Relaxed structures: Fe2B

In Fe2B, one Fe atom in 16 was replaced by Ni, Cu or Ru. All runs used one cell of 24 atoms, in which the atoms and the lattice relaxed.

Ni substituting for Fe in Fe2B (I4/mcm), 1 in 16, spin-polarized, relaxed in PBEsol:
{"group": "Imm2", "cell": {"a": 7.037, "b": 8.322, "c": 7.06}, "sites": [["B", "8e", 0.2494, 0.3731, 0.7496], ["B", "8e", 0.2499, 0.3735, 0.2504], ["Fe", "2a", 0, 0, 0.3316], ["Fe", "2b", 0, 0.5, 0.3347], ["Fe", "2b", 0, 0.5, 0.6662], ["Fe", "4c", 0.1655, 0.5, 0.9996], ["Fe", "4c", 0.1657, 0, 0.0012], ["Fe", "4d", 0, 0.2504, 0.8358], ["Fe", "4d", 0, 0.2508, 0.1652], ["Fe", "8e", 0.1651, 0.2494, 0.4995], ["Ni", "2a", 0, 0, 0.6659]]}

Ni substituting for Fe in Fe2B (I4/mcm), 1 in 16, spin-polarized, relaxed in r2SCAN (doubtful):
{"group": "Imm2", "cell": {"a": 7.186, "b": 8.439, "c": 7.197}, "sites": [["B", "8e", 0.2481, 0.1257, 0.75], ["B", "8e", 0.2498, 0.3726, 0.7493], ["Fe", "2a", 0, 0, 0.3343], ["Fe", "2b", 0, 0.5, 0.3324], ["Fe", "2b", 0, 0.5, 0.6667], ["Fe", "4c", 0.1666, 0, 0.0018], ["Fe", "4c", 0.1675, 0.5, 0.9984], ["Fe", "4d", 0, 0.25, 0.1664], ["Fe", "4d", 0, 0.2514, 0.8344], ["Fe", "8e", 0.166, 0.2489, 0.4992], ["Ni", "2a", 0, 0, 0.6706]]}

Ni substituting for Fe in Fe2B (I4/mcm), 1 in 16, spin-polarized, relaxed in HSE06 (doubtful):
{"group": "Imm2", "cell": {"a": 7.245, "b": 8.543, "c": 7.263}, "sites": [["B", "8e", 0.247, 0.1228, 0.7492], ["B", "8e", 0.2499, 0.1283, 0.2496], ["Fe", "2a", 0, 0, 0.3337], ["Fe", "2b", 0, 0.5, 0.3348], ["Fe", "2b", 0, 0.5, 0.668], ["Fe", "4c", 0.1652, 0, 0.0038], ["Fe", "4c", 0.1665, 0.5, 0.9978], ["Fe", "4d", 0, 0.2505, 0.1657], ["Fe", "4d", 0, 0.2506, 0.8346], ["Fe", "8e", 0.1658, 0.2494, 0.4983], ["Ni", "2a", 0, 0, 0.6712]]}

Cu substituting for Fe in Fe2B (I4/mcm), 1 in 16, spin-polarized, relaxed in PBEsol:
{"group": "Imm2", "cell": {"a": 7.06, "b": 8.332, "c": 7.056}, "sites": [["B", "8e", 0.2459, 0.3698, 0.2518], ["B", "8e", 0.2494, 0.3735, 0.7498], ["Cu", "2a", 0, 0, 0.6624], ["Fe", "2a", 0, 0, 0.3267], ["Fe", "2b", 0, 0.5, 0.3347], ["Fe", "2b", 0, 0.5, 0.6662], ["Fe", "4c", 0.1647, 0.5, 0.0005], ["Fe", "4c", 0.1662, 0, 0.9992], ["Fe", "4d", 0, 0.2497, 0.1648], ["Fe", "4d", 0, 0.2503, 0.8359], ["Fe", "8e", 0.1649, 0.2492, 0.5006]]}

Cu substituting for Fe in Fe2B (I4/mcm), 1 in 16, spin-polarized, relaxed in r2SCAN (doubtful):
{"group": "Imm2", "cell": {"a": 7.211, "b": 8.453, "c": 7.204}, "sites": [["B", "8e", 0.2474, 0.368, 0.2517], ["B", "8e", 0.2497, 0.3725, 0.7492], ["Cu", "2a", 0, 0, 0.6676], ["Fe", "2a", 0, 0, 0.3303], ["Fe", "2b", 0, 0.5, 0.3323], ["Fe", "2b", 0, 0.5, 0.6673], ["Fe", "4c", 0.1669, 0.5, 0.9994], ["Fe", "4c", 0.1676, 0, 0.9995], ["Fe", "4d", 0, 0.2492, 0.1656], ["Fe", "4d", 0, 0.2511, 0.8344], ["Fe", "8e", 0.1653, 0.248, 0.5003]]}

Cu substituting for Fe in Fe2B (I4/mcm), 1 in 16, spin-polarized, relaxed in HSE06 (doubtful):
{"group": "Imm2", "cell": {"a": 7.339, "b": 8.494, "c": 7.324}, "sites": [["B", "8e", 0.2473, 0.3693, 0.2505], ["B", "8e", 0.2498, 0.128, 0.25], ["Cu", "2a", 0, 0, 0.6659], ["Fe", "2a", 0, 0, 0.3277], ["Fe", "2b", 0, 0.5, 0.337], ["Fe", "2b", 0, 0.5, 0.67], ["Fe", "4c", 0.1661, 0, 0.0008], ["Fe", "4c", 0.1666, 0.5, 0.9995], ["Fe", "4d", 0, 0.2501, 0.8343], ["Fe", "4d", 0, 0.2504, 0.1651], ["Fe", "8e", 0.1651, 0.2486, 0.4995]]}

Ru substituting for Fe in Fe2B (I4/mcm), 1 in 16, spin-polarized, relaxed in PBEsol:
{"group": "Imm2", "cell": {"a": 7.092, "b": 8.361, "c": 7.089}, "sites": [["B", "8e", 0.246, 0.3689, 0.2516], ["B", "8e", 0.2499, 0.3749, 0.7495], ["Fe", "2a", 0, 0, 0.3291], ["Fe", "2b", 0, 0.5, 0.3346], ["Fe", "2b", 0, 0.5, 0.6651], ["Fe", "4c", 0.164, 0.5, 0.9989], ["Fe", "4c", 0.1677, 0, 0.0012], ["Fe", "4d", 0, 0.2493, 0.1642], ["Fe", "4d", 0, 0.2555, 0.837], ["Fe", "8e", 0.1657, 0.2504, 0.4997], ["Ru", "2a", 0, 0, 0.6653]]}

Ru substituting for Fe in Fe2B (I4/mcm), 1 in 16, spin-polarized, relaxed in r2SCAN (doubtful):
{"group": "Imm2", "cell": {"a": 7.227, "b": 8.529, "c": 7.253}, "sites": [["B", "8e", 0.2494, 0.3723, 0.2506], ["B", "8e", 0.2499, 0.1243, 0.2498], ["Fe", "2a", 0, 0, 0.3291], ["Fe", "2b", 0, 0.5, 0.3311], ["Fe", "2b", 0, 0.5, 0.6653], ["Fe", "4c", 0.1659, 0.5, 0.9989], ["Fe", "4c", 0.1685, 0, 0.0032], ["Fe", "4d", 0, 0.2499, 0.1679], ["Fe", "4d", 0, 0.2553, 0.8355], ["Fe", "8e", 0.1681, 0.2516, 0.4984], ["Ru", "2a", 0, 0, 0.668]]}

Ru substituting for Fe in Fe2B (I4/mcm), 1 in 16, spin-polarized, relaxed in HSE06 (doubtful):
{"group": "Imm2", "cell": {"a": 7.274, "b": 8.666, "c": 7.31}, "sites": [["B", "8e", 0.2474, 0.1242, 0.7499], ["B", "8e", 0.2496, 0.3747, 0.7501], ["Fe", "2a", 0, 0, 0.3287], ["Fe", "2b", 0, 0.5, 0.3315], ["Fe", "2b", 0, 0.5, 0.6646], ["Fe", "4c", 0.1652, 0.5, 0.9987], ["Fe", "4c", 0.167, 0, 0.004], ["Fe", "4d", 0, 0.2507, 0.1678], ["Fe", "4d", 0, 0.2537, 0.8387], ["Fe", "8e", 0.1665, 0.2521, 0.4979], ["Ru", "2a", 0, 0, 0.6649]]}
